Relaxed structures: Mo4SSe2Te5

One point defect at a time was put into Mo4SSe2Te5: Se vacancy (site 2 of 2); Mo vacancy (site 1 of 4); F interstitial. The perfect cell has 36 atoms. Its lattice was held, and the atoms relaxed.

Mo4SSe2Te5 (P3m1), relaxed in r2SCAN+rVV10:
{"group": "P3m1", "cell": {"a": 3.431, "c": 27.395}, "sites": [["Mo", "1a", 0, 0, 0.3748], ["Mo", "1a", 0, 0, 0.8716], ["Mo", "1b", "1/3", "2/3", 0.1359], ["Mo", "1b", "1/3", "2/3", 0.623], ["S", "1a", 0, 0, 0.1887], ["Se", "1a", 0, 0, 0.5638], ["Se", "1a", 0, 0, 0.682], ["Te", "1a", 0, 0, 0.068], ["Te", "1b", "1/3", "2/3", 0.3076], ["Te", "1b", "1/3", "2/3", 0.4417], ["Te", "1b", "1/3", "2/3", 0.8044], ["Te", "1b", "1/3", "2/3", 0.9386]]}

Mo4SSe2Te5 (P3m1), relaxed in rVV10:
{"group": "P3m1", "cell": {"a": 3.486, "c": 27.457}, "sites": [["Mo", "1a", 0, 0, 0.3747], ["Mo", "1a", 0, 0, 0.8714], ["Mo", "1b", "1/3", "2/3", 0.1364], ["Mo", "1b", "1/3", "2/3", 0.6229], ["S", "1a", 0, 0, 0.1895], ["Se", "1a", 0, 0, 0.5629], ["Se", "1a", 0, 0, 0.6828], ["Te", "1a", 0, 0, 0.0674], ["Te", "1b", "1/3", "2/3", 0.3066], ["Te", "1b", "1/3", "2/3", 0.4426], ["Te", "1b", "1/3", "2/3", 0.8033], ["Te", "1b", "1/3", "2/3", 0.9394]]}

A neutral Se vacancy (site 2 of 2) in Mo4SSe2Te5 (P3m1), 36-atom cell, spin-polarized, relaxed in r2SCAN+rVV10:
{"group": "P31m", "cell": {"a": 5.943, "c": 27.395}, "sites": [["Mo", "1a", 0, 0, 0.1289], ["Mo", "1a", 0, 0, 0.625], ["Mo", "2b", "1/3", "2/3", 0.1291], ["Mo", "2b", "1/3", "2/3", 0.6248], ["Mo", "3c", 0, 0.6494, 0.3775], ["Mo", "3c", 0, 0.6667, 0.8642], ["S", "1a", 0, 0, 0.8114], ["S", "2b", "1/3", "2/3", 0.8114], ["Se", "1a", 0, 0, 0.43], ["Se", "2b", "1/3", "2/3", 0.3176], ["Se", "2b", "1/3", "2/3", 0.4382], ["Te", "1a", 0, 0, 0.9321], ["Te", "2b", "1/3", "2/3", 0.9321], ["Te", "3c", 0, 0.6664, 0.692], ["Te", "3c", 0, 0.6665, 0.062], ["Te", "3c", 0, 0.6672, 0.1962], ["Te", "3c", 0, 0.6675, 0.5578]]}

A neutral Se vacancy (site 2 of 2) in Mo4SSe2Te5 (P3m1), 36-atom cell, spin-polarized, relaxed in rVV10:
{"group": "P31m", "cell": {"a": 6.038, "c": 27.457}, "sites": [["Mo", "1a", 0, 0, 0.1291], ["Mo", "1a", 0, 0, 0.6251], ["Mo", "2b", "1/3", "2/3", 0.1293], ["Mo", "2b", "1/3", "2/3", 0.6249], ["Mo", "3c", 0, 0.6465, 0.3774], ["Mo", "3c", 0, 0.6667, 0.8637], ["S", "1a", 0, 0, 0.8106], ["S", "2b", "1/3", "2/3", 0.8106], ["Se", "1a", 0, 0, 0.4299], ["Se", "2b", "1/3", "2/3", 0.3164], ["Se", "2b", "1/3", "2/3", 0.4393], ["Te", "1a", 0, 0, 0.9327], ["Te", "2b", "1/3", "2/3", 0.9327], ["Te", "3c", 0, 0.6663, 0.6931], ["Te", "3c", 0, 0.6665, 0.0613], ["Te", "3c", 0, 0.6673, 0.1973], ["Te", "3c", 0, 0.6676, 0.557]]}

A neutral Mo vacancy (site 1 of 4) in Mo4SSe2Te5 (P3m1), 36-atom cell, relaxed in r2SCAN+rVV10:
{"group": "P31m", "cell": {"a": 5.943, "c": 27.395}, "sites": [["Mo", "1a", 0, 0, 0.3781], ["Mo", "2b", "1/3", "2/3", 0.3781], ["Mo", "2b", "1/3", "2/3", 0.8551], ["Mo", "3c", 0, 0.3324, 0.1294], ["Mo", "3c", 0, 0.3334, 0.6267], ["S", "3c", 0, 0.3468, 0.81], ["Se", "3c", 0, 0.3333, 0.4372], ["Se", "3c", 0, 0.3333, 0.3191], ["Te", "1a", 0, 0, 0.0618], ["Te", "1a", 0, 0, 0.1966], ["Te", "1a", 0, 0, 0.5597], ["Te", "1a", 0, 0, 0.6938], ["Te", "2b", "1/3", "2/3", 0.0625], ["Te", "2b", "1/3", "2/3", 0.1963], ["Te", "2b", "1/3", "2/3", 0.5597], ["Te", "2b", "1/3", "2/3", 0.6937], ["Te", "3c", 0, 0.3509, 0.9294]]}

A neutral Mo vacancy (site 1 of 4) in Mo4SSe2Te5 (P3m1), 36-atom cell, relaxed in rVV10:
{"group": "P31m", "cell": {"a": 6.038, "c": 27.457}, "sites": [["Mo", "1a", 0, 0, 0.378], ["Mo", "2b", "1/3", "2/3", 0.378], ["Mo", "2b", "1/3", "2/3", 0.8551], ["Mo", "3c", 0, 0.3324, 0.1295], ["Mo", "3c", 0, 0.3332, 0.6265], ["S", "3c", 0, 0.3475, 0.8097], ["Se", "3c", 0, 0.3333, 0.3181], ["Se", "3c", 0, 0.3333, 0.438], ["Te", "1a", 0, 0, 0.0609], ["Te", "1a", 0, 0, 0.1976], ["Te", "1a", 0, 0, 0.5585], ["Te", "1a", 0, 0, 0.6947], ["Te", "2b", "1/3", "2/3", 0.0616], ["Te", "2b", "1/3", "2/3", 0.1974], ["Te", "2b", "1/3", "2/3", 0.5585], ["Te", "2b", "1/3", "2/3", 0.6945], ["Te", "3c", 0, 0.3471, 0.9303]]}

A neutral F interstitial in Mo4SSe2Te5 (P3m1), 36-atom cell, spin-polarized, relaxed in r2SCAN+rVV10:
37
Lattice="-5.1468 2.9715 0 -5.1468 -2.9715 0 0 0 27.3949" pbc="T T T"
Te -3.553 0.049 1.664
Te -5.166 2.841 1.664
Te -6.855 0.004 2.22
Mo -3.8 -1.888 3.601
Mo -1.819 0.624 3.601
Mo -4.637 1.285 3.984
S -7.929 -0.616 5.016
S -5.339 -2.674 5.232
S -3.269 -0.315 5.232
F -5.831 0.596 5.367
Te -6.823 -1.954 8.475
Te -8.535 1.011 8.475
Te -5.104 1.015 8.466
Mo -10.253 0.021 10.308
Mo -6.818 0.025 10.31
Mo -3.393 0.024 10.308
Te -6.823 -1.958 12.142
Te -3.391 -1.958 12.142
Te -5.106 1.014 12.145
Se -5.14 -2.967 15.443
Se -6.856 0.004 15.443
Se -3.424 0.004 15.443
Mo -6.856 -1.977 17.063
Mo -3.425 -1.977 17.063
Mo -5.141 0.994 17.062
Se -5.141 -2.968 18.678
Se -6.857 0.003 18.678
Se -3.426 0.003 18.678
Te -3.462 -1.996 21.982
Te -5.174 0.975 21.993
Te -1.744 0.972 21.982
Mo -6.9 -0.022 23.817
Mo -3.452 -0.021 23.825
Mo -0.029 -0.008 23.825
Te -5.184 0.969 25.643
Te -8.602 0.972 25.664
Te -1.744 0.979 25.664

A neutral F interstitial in Mo4SSe2Te5 (P3m1), 36-atom cell, spin-polarized, relaxed in rVV10:
37
Lattice="-5.229 3.019 0 -5.229 -3.019 0 0 0 27.4571" pbc="T T T"
Te -3.603 0.046 1.654
Te -5.248 2.895 1.654
Te -6.964 0.005 2.203
Mo -3.856 -1.916 3.623
Mo -1.844 0.638 3.623
Mo -4.701 1.311 4.015
S -8.044 -0.619 5.054
S -5.421 -2.715 5.272
S -3.319 -0.318 5.272
F -5.92 0.607 5.41
Te -6.936 -1.987 8.46
Te -8.675 1.025 8.46
Te -5.189 1.029 8.451
Mo -10.421 0.019 10.323
Mo -6.93 0.024 10.326
Mo -3.451 0.023 10.323
Te -6.935 -1.991 12.187
Te -3.449 -1.991 12.187
Te -5.191 1.028 12.191
Se -5.222 -3.015 15.451
Se -6.965 0.004 15.451
Se -3.479 0.004 15.451
Mo -6.966 -2.009 17.098
Mo -3.48 -2.009 17.098
Mo -5.223 1.01 17.097
Se -5.223 -3.016 18.74
Se -6.966 0.003 18.741
Se -3.48 0.004 18.74
Te -3.519 -2.029 22.003
Te -5.258 0.989 22.018
Te -1.774 0.986 22.003
Mo -7.015 -0.025 23.87
Mo -3.506 -0.024 23.879
Mo -0.031 -0.006 23.879
Te -8.74 0.986 25.75
Te -5.27 0.983 25.723
Te -1.773 0.995 25.75
